Relaxed structures: MnSn2

In MnSn2, one Sn atom in 16 was replaced by Ta or Ir. All runs used one cell of 24 atoms, in which the atoms and the lattice relaxed.

MnSn2 (I4/mcm), spin-polarized, relaxed in HSE06:
{"group": "I4/mcm", "cell": {"a": 6.884, "c": 5.748}, "sites": [["Mn", "4a", 0, 0, 0.25], ["Sn", "8h", 0.1616, 0.3384, 0.5]]}

Ta substituting for Sn in MnSn2 (I4/mcm), 1 in 16, spin-polarized, relaxed in r2SCAN:
{"group": "Imm2", "cell": {"a": 9.553, "b": 11.255, "c": 9.337}, "sites": [["Mn", "8e", 0.2444, 0.3766, 0.7605], ["Mn", "8e", 0.2482, 0.3715, 0.2472], ["Sn", "2a", 0, 0, 0.3341], ["Sn", "2a", 0, 0, 0.6725], ["Sn", "2b", 0, 0.5, 0.6333], ["Sn", "4c", 0.158, 0.5, 0.0099], ["Sn", "4c", 0.1913, 0, 0.9957], ["Sn", "4d", 0, 0.2468, 0.8432], ["Sn", "4d", 0, 0.2527, 0.1688], ["Sn", "8e", 0.1579, 0.2567, 0.499], ["Ta", "2b", 0, 0.5, 0.2979]]}

Ta substituting for Sn in MnSn2 (I4/mcm), 1 in 16, spin-polarized, relaxed in PBEsol:
{"group": "Imm2", "cell": {"a": 9.165, "b": 10.656, "c": 9.076}, "sites": [["Mn", "8e", 0.2485, 0.376, 0.7537], ["Mn", "8e", 0.2491, 0.3744, 0.2506], ["Sn", "2a", 0, 0, 0.3366], ["Sn", "2a", 0, 0, 0.665], ["Sn", "2b", 0, 0.5, 0.6498], ["Sn", "4c", 0.1638, 0.5, 0.0057], ["Sn", "4c", 0.1715, 0, 0.9975], ["Sn", "4d", 0, 0.2512, 0.8381], ["Sn", "4d", 0, 0.2525, 0.1696], ["Sn", "8e", 0.1624, 0.2545, 0.4989], ["Ta", "2b", 0, 0.5, 0.314]]}

Ta substituting for Sn in MnSn2 (I4/mcm), 1 in 16, spin-polarized, relaxed in HSE06:
{"group": "Imm2", "cell": {"a": 9.768, "b": 11.55, "c": 9.479}, "sites": [["Mn", "8e", 0.2432, 0.3761, 0.7633], ["Mn", "8e", 0.2499, 0.1283, 0.7464], ["Sn", "2a", 0, 0, 0.3343], ["Sn", "2a", 0, 0, 0.6696], ["Sn", "2b", 0, 0.5, 0.6184], ["Sn", "4c", 0.1536, 0.5, 0.0114], ["Sn", "4c", 0.1926, 0, 0.997], ["Sn", "4d", 0, 0.2432, 0.8472], ["Sn", "4d", 0, 0.2548, 0.1694], ["Sn", "8e", 0.1541, 0.2592, 0.4996], ["Ta", "2b", 0, 0.5, 0.2908]]}

Ir substituting for Sn in MnSn2 (I4/mcm), 1 in 16, spin-polarized, relaxed in r2SCAN:
{"group": "Imm2", "cell": {"a": 9.453, "b": 11.212, "c": 9.456}, "sites": [["Ir", "2b", 0, 0.5, 0.3327], ["Mn", "8e", 0.2429, 0.378, 0.2527], ["Mn", "8e", 0.2495, 0.3737, 0.7508], ["Sn", "2a", 0, 0, 0.3324], ["Sn", "2a", 0, 0, 0.6709], ["Sn", "2b", 0, 0.5, 0.6239], ["Sn", "4c", 0.1613, 0.5, 0.0003], ["Sn", "4c", 0.1883, 0, 0.9982], ["Sn", "4d", 0, 0.2509, 0.8395], ["Sn", "4d", 0, 0.263, 0.1731], ["Sn", "8e", 0.1615, 0.2475, 0.501]]}

Ir substituting for Sn in MnSn2 (I4/mcm), 1 in 16, spin-polarized, relaxed in PBEsol:
{"group": "Imm2", "cell": {"a": 9.185, "b": 10.552, "c": 9.138}, "sites": [["Ir", "2b", 0, 0.5, 0.3431], ["Mn", "8e", 0.2487, 0.1217, 0.7501], ["Mn", "8e", 0.2498, 0.1261, 0.2504], ["Sn", "2a", 0, 0, 0.3303], ["Sn", "2a", 0, 0, 0.6604], ["Sn", "2b", 0, 0.5, 0.6482], ["Sn", "4c", 0.1641, 0.5, 0.9986], ["Sn", "4c", 0.1703, 0, 0.9999], ["Sn", "4d", 0, 0.2515, 0.837], ["Sn", "4d", 0, 0.2669, 0.1767], ["Sn", "8e", 0.1622, 0.2541, 0.4978]]}
